Relaxed structures: BaNb7O9

The amount of Ag in BaNb7O9 was varied, by putting it in place of one Nb atom (site 3 of 3) in cells of 34 and 17 atoms. In each cell the atoms and the lattice relaxed.

BaNb7O9 (P4/mmm), relaxed in r2SCAN+SOC:
{"group": "P4/mmm", "cell": {"a": 4.201, "c": 12.444}, "sites": [["Ba", "1a", 0, 0, 0], ["Nb", "1d", 0.5, 0.5, 0.5], ["Nb", "2h", 0.5, 0.5, 0.1685], ["Nb", "4i", 0, 0.5, 0.3285], ["O", "1c", 0.5, 0.5, 0], ["O", "2e", 0, 0.5, 0.5], ["O", "2g", 0, 0, 0.3344], ["O", "4i", 0, 0.5, 0.1608]]}

Ag substituting for Nb (site 3 of 3) in BaNb7O9 (P4/mmm), 7.14% Ag, relaxed in r2SCAN:
34
Lattice="-4.1482 4.2386 0 -4.1482 -4.2386 0 4.1482 0 12.578" pbc="T T T"
O -4.148 -2.119 1.724
O -6.222 0 2.027
O -2.074 0 2.027
O -4.148 2.119 2.009
Nb -2.108 -2.119 2.054
Nb -2.04 2.119 2.054
Ag -4.148 -2.119 4.094
Nb -6.222 0 4.147
Nb -2.074 0 4.147
Nb -4.148 2.119 4.086
O 0 -0.146 4.272
O -4.148 0.146 4.272
Nb -2.1 -2.119 6.337
O 0 -2.119 6.307
O -2.074 0 6.299
O 2.074 0 6.299
Nb -2.048 2.119 6.337
O 0 2.119 6.474
Nb 0 -2.119 8.422
O -4.148 0.004 8.412
Nb -2.074 0 8.445
O 0 -0.004 8.412
Nb 2.074 0 8.445
Nb 0 2.119 8.497
Nb -2.077 -2.119 10.462
O 0 -2.119 10.54
O -2.074 0 10.54
O 2.074 0 10.54
Nb -2.071 2.119 10.462
O 0 2.119 10.58
Ba 0 0.022 12.564
O -1.989 2.119 12.566
O 1.989 2.119 12.566
Ba 0 4.217 12.564

Ag substituting for Nb (site 3 of 3) in BaNb7O9 (P4/mmm), 7.14% Ag, relaxed in PBEsol:
34
Lattice="-4.124 4.2093 0 -4.124 -4.2093 0 4.124 0 12.4953" pbc="T T T"
O -4.124 -2.105 1.675
Nb -2.099 -2.105 2.029
O -6.186 0 2.013
O -2.062 0 2.013
O -4.124 2.105 1.993
Nb -2.025 2.105 2.029
Ag -4.124 -2.105 4.043
Nb -6.186 0 4.127
Nb -2.062 0 4.127
Nb -4.124 2.105 4.055
O 0 -0.142 4.269
O -4.124 0.142 4.269
Nb -2.089 -2.105 6.293
O 0 -2.105 6.266
O -2.062 0 6.26
O 2.062 0 6.26
Nb -2.035 2.105 6.293
O 0 2.105 6.426
Nb 0 -2.105 8.364
O -4.124 0.004 8.358
Nb -2.062 0 8.388
O 0 -0.004 8.358
Nb 2.062 0 8.388
Nb 0 2.105 8.441
Nb -2.064 -2.105 10.407
Nb -2.06 2.105 10.407
O 0 -2.105 10.473
O -2.062 0 10.477
O 2.062 0 10.477
O 0 2.105 10.514
Ba 0 0.027 12.48
O -1.97 2.105 12.48
O 1.97 2.105 12.48
Ba 0 4.182 12.48

Ag substituting for Nb (site 3 of 3) in BaNb7O9 (P4/mmm), 7.14% Ag, relaxed in r2SCAN+SOC:
34
Lattice="-4.148 4.2382 0 -4.148 -4.2382 0 4.148 0 12.5784" pbc="T T T"
O -4.148 -2.119 1.724
O -6.222 0 2.027
O -2.074 0 2.027
O -4.148 2.119 2.009
Nb -2.108 -2.119 2.054
Nb -2.04 2.119 2.054
Ag -4.148 -2.119 4.094
Nb -6.222 0 4.147
Nb -2.074 0 4.147
Nb -4.148 2.119 4.086
O 0 -0.146 4.271
O -4.148 0.146 4.271
Nb -2.1 -2.119 6.337
O 0 -2.119 6.307
O -2.074 0 6.299
O 2.074 0 6.299
Nb -2.048 2.119 6.337
O 0 2.119 6.474
Nb 0 -2.119 8.422
O -4.148 0.004 8.413
Nb -2.074 0 8.445
O 0 -0.004 8.413
Nb 2.074 0 8.445
Nb 0 2.119 8.498
Nb -2.077 -2.119 10.463
O 0 -2.119 10.54
O -2.074 0 10.54
O 2.074 0 10.54
Nb -2.071 2.119 10.463
O 0 2.119 10.581
Ba 0 0.021 12.565
O -1.99 2.119 12.566
O 1.99 2.119 12.566
Ba 0 4.217 12.565

Ag substituting for Nb (site 3 of 3) in BaNb7O9 (P4/mmm), 7.14% Ag, relaxed in HSE06:
34
Lattice="-4.1262 4.2175 0 -4.1262 -4.2175 0 4.1262 0 12.5401" pbc="T T T"
O -4.126 -2.109 1.706
O -6.189 0 2.029
O -2.063 0 2.029
O -4.126 2.109 2.011
Nb -2.091 -2.109 2.057
Nb -2.036 2.109 2.057
Ag -4.126 -2.109 4.081
Nb -6.189 0 4.139
Nb -2.063 0 4.139
Nb -4.126 2.109 4.082
O 0 -0.152 4.263
O -4.126 0.152 4.263
Nb -2.088 -2.109 6.314
O 0 -2.109 6.293
O -2.063 0 6.281
O 2.063 0 6.281
Nb -2.039 2.109 6.314
O 0 2.109 6.46
Nb 0 -2.109 8.4
O -4.126 0.005 8.384
Nb -2.063 0 8.417
O 0 -0.005 8.384
Nb 2.063 0 8.417
Nb 0 2.109 8.467
Nb -2.068 -2.109 10.423
Nb -2.058 2.109 10.423
O 0 -2.109 10.502
O -2.063 0 10.499
O 2.063 0 10.499
O 0 2.109 10.538
Ba 0 0.017 12.526
O -1.972 2.109 12.529
O 1.972 2.109 12.529
Ba 0 4.201 12.526

Ag substituting for Nb (site 3 of 3) in BaNb7O9 (P4/mmm), 14.3% Ag, relaxed in r2SCAN:
17
Lattice="4.1085 0 0 0 4.2339 0 0 0 12.787" pbc="T T T"
O 0 2.117 1.816
O 2.054 0 2.031
Nb 2.054 2.117 1.997
O 0 0 4.242
Nb 2.054 0 4.181
Ag 0 2.117 4.204
O 2.054 0 6.407
O 0 2.117 6.608
Nb 2.054 2.117 6.554
O 0 0 8.613
Nb 2.054 0 8.59
Nb 0 2.117 8.639
Nb 2.054 2.117 10.639
O 2.054 0 10.703
O 0 2.117 10.749
Ba 0 0 12.752
O 2.054 2.117 12.752

Ag substituting for Nb (site 3 of 3) in BaNb7O9 (P4/mmm), 14.3% Ag, relaxed in PBEsol:
17
Lattice="4.0894 0 0 0 4.2038 0 0 0 12.6915" pbc="T T T"
O 0 2.102 1.785
O 2.045 0 2.029
Nb 2.045 2.102 1.977
O 0 0 4.214
Nb 2.045 0 4.175
Ag 0 2.102 4.152
O 2.045 0 6.358
Nb 2.045 2.102 6.488
O 0 2.102 6.555
Nb 2.045 0 8.524
O 0 0 8.556
Nb 0 2.102 8.572
O 2.045 0 10.627
Nb 2.045 2.102 10.573
O 0 2.102 10.673
Ba 0 0 12.659
O 2.045 2.102 12.652

Ag substituting for Nb (site 3 of 3) in BaNb7O9 (P4/mmm), 14.3% Ag, relaxed in r2SCAN+SOC:
17
Lattice="4.1086 0 0 0 4.2339 0 0 0 12.7868" pbc="T T T"
O 0 2.117 1.816
O 2.054 0 2.032
Nb 2.054 2.117 1.998
O 0 0 4.242
Nb 2.054 0 4.182
Ag 0 2.117 4.203
O 2.054 0 6.407
O 0 2.117 6.608
Nb 2.054 2.117 6.553
O 0 0 8.612
Nb 2.054 0 8.59
Nb 0 2.117 8.638
Nb 2.054 2.117 10.638
O 2.054 0 10.702
O 0 2.117 10.749
Ba 0 0 12.752
O 2.054 2.117 12.752

Ag substituting for Nb (site 3 of 3) in BaNb7O9 (P4/mmm), 14.3% Ag, relaxed in HSE06:
17
Lattice="4.0874 0 0 0 4.2158 0 0 0 12.7504" pbc="T T T"
O 0 2.108 1.814
O 2.044 0 2.022
Nb 2.044 2.108 1.99
O 0 0 4.22
Nb 2.044 0 4.159
Ag 0 2.108 4.204
O 2.044 0 6.392
Nb 2.044 2.108 6.547
O 0 2.108 6.597
O 0 0 8.588
Nb 2.044 0 8.564
Nb 0 2.108 8.617
Nb 2.044 2.108 10.599
O 2.044 0 10.666
O 0 2.108 10.713
Ba 0 0 12.715
O 2.044 2.108 12.721
